Computed properties of HfMnIr2Co2Ga2 (P-4m2)

The starting structure is a calculated one from the Open Quantum Materials Database.

How was it computed?
Structure relaxed by PBEsol in the program VASP. Relaxed separately: the machine-learned potential PET-OMat-S.

Computing times, on virtual CPUs of a shared AMD EPYC server
Method | k-points | One run
PBEsol (VASP) | 10×10×7 | not given
mBEEF (VASP) | 10×10×7 | not given
r2SCAN (our DFT code) | 10×10×7 | 3 min on 1 CPU
HSE06 (our DFT code) | 8×8×6 | 73 s on 16 CPUs
HISS (our DFT code) | 8×8×6 | 79 s on 16 CPUs
PET-OMat-S | n/a | under 1 s on 1 CPU
PBEsol+DMFT (w2dynamics) | 10×10×6 | not given
One run is the wall time to compute the 8-atom cell from scratch, at fixed geometry with those k-points, plus any analysis of its bands, orbitals and charges, which differs between methods. DMFT's k-points and times are for primitive cells, which can have fewer atoms, and one run covers its bands and all the iterations of its loop.

The formation energy's elemental references include antiferromagnetic fcc Mn. The anisotropy is the energy with the spins across an axis, as a mean over such directions, less that with them along it. Here that axis is the crystal's main axis of symmetry. It is the spin-orbit part alone, with no dipolar or shape energy, for a perfectly ordered crystal at 0 K, from the magnetic force theorem on a finer k-mesh than the one listed (in the first method, 15×15×11). In tests on 17 metals, PBEsol gave the measured sign for 16, but came within a factor of two for only 10. Bulk HfMnIr2Co2Ga2 was computed with parallel spins. At its relaxed geometry under PBEsol, the lower of two antiparallel starts ends about 45 meV per magnetic atom higher, and no other order was tried. A review of the runs doubts the magnetocrystalline anisotropy (positive for an easy axis) from LDA (our DFT code) and r2SCAN (our DFT code), as the result may have an error that comes from the set-up or the analysis.

Where are the atoms?
The crystal is tetragonal (P-4m2). Its primitive cell in POSCAR format:
HfMnIr2Co2Ga2
1.0
4.1854 0 0
0 4.1854 0
0 0 6.1545
Mn Co Ga Hf Ir
1 2 2 1 2
Direct
0.5 0.5 0.5
0 0.5 0.2668
0.5 0 0.7332
0.5 0.5 0
0 0 0.5
0 0 0
0 0.5 0.7379
0.5 0 0.2621

What does the calculation predict?
Property | PBEsol | PET-OMat-S
Formation energy (eV/atom) | −0.491 | −0.480
Spin moment per atom (μB) | 0.63 | n/a
Volume per atom (Å³) | 13.48 | 14.03
Magnetocrystalline anisotropy (positive for an easy axis), in meV/atom | −0.102 | n/a

It has no band gap in PBEsol, and the states at the Fermi level are mainly Co d and Ir d. It has none in HSE06 or HISS either. r2SCAN in our DFT code disagrees on the magnetocrystalline anisotropy (positive for an easy axis), giving 0.040 meV/atom. LDA in our DFT code disagrees on the magnetocrystalline anisotropy (positive for an easy axis), giving 0.003 meV/atom. Dynamical mean-field theory (PBEsol+DMFT in w2dynamics; U = 7.3 eV and J = 0.88 eV on Co d; U = 6 eV and J = 0.76 eV on Mn d) describes the paramagnet at 600 K. Such results depend on U and J. The paramagnet is a metal whose carriers scatter off the localised d electrons of Mn, so no mass enhancement is given. It has unscreened d moments of up to 3.4 μB.

What is known of its stability?
At 0 K, PET-OMat-S finds no imaginary vibration in a supercell of 64 atoms.